Orthorhombic Li2TiTeO6 from first principles

This crystal was modelled from Li2TiWO6 (Pmm2; itself made from KNbO3 by substitution) by replacing W by Te.

Method
Structure relaxed by PBE in the program VASP. Relaxed separately: the machine-learned potential CHGNet 0.3.0.

Computing times, on virtual CPUs of a shared server
Method | k-points | One run
PBE (VASP) | 8×4×7 | 3.6 min on 1 CPU
r2SCAN (VASP) | 8×4×7 | 7.1 min on 2 CPUs
CHGNet 0.3.0 | n/a | under 1 s on 1 CPU
One run is the wall time to compute the 10-atom cell from scratch, at fixed geometry with those k-points, plus any analysis of its bands, orbitals and charges, which differs between methods.

A machine-learned potential finds that this structure, once disturbed, distorts and gains at least 113 meV per atom. The density of states is a broadened average over interpolated bands, and can be 20% or more from the value at the Fermi level itself.

Structure
data_Li2TiTeO6
_symmetry_space_group_name_H-M 'Pmm2'
_symmetry_Int_Tables_number 25
_cell_length_a 3.855
_cell_length_b 7.754
_cell_length_c 3.958
_cell_angle_alpha 90
_cell_angle_beta 90
_cell_angle_gamma 90
loop_
_atom_site_label
_atom_site_fract_x
_atom_site_fract_y
_atom_site_fract_z
Li1 0.5 0.2999 0.326
O1 0 0.243 0.0968
O2 0.5 0 0.1221
O3 0 0 0.5738
O4 0.5 0.5 0.0371
O5 0 0.5 0.5294
Ti1 0 0.5 0.966
Te1 0 0 0.0565

Properties
Method | Formation energy (eV/atom) | Volume per atom (Å³) | Bulk modulus (GPa) | Density of states at E_F (states/eV per atom)
PBE | −1.823 | 11.83 | n/a | 0.07
CHGNet 0.3.0 | n/a | 12.00 | 92 | n/a

It has no band gap in PBE, and the states at the Fermi level are mainly O p.

Stability
At 0 K, CHGNet 0.3.0 finds it unstable, with imaginary vibration in a supercell of 40 atoms (down to 102i cm⁻¹).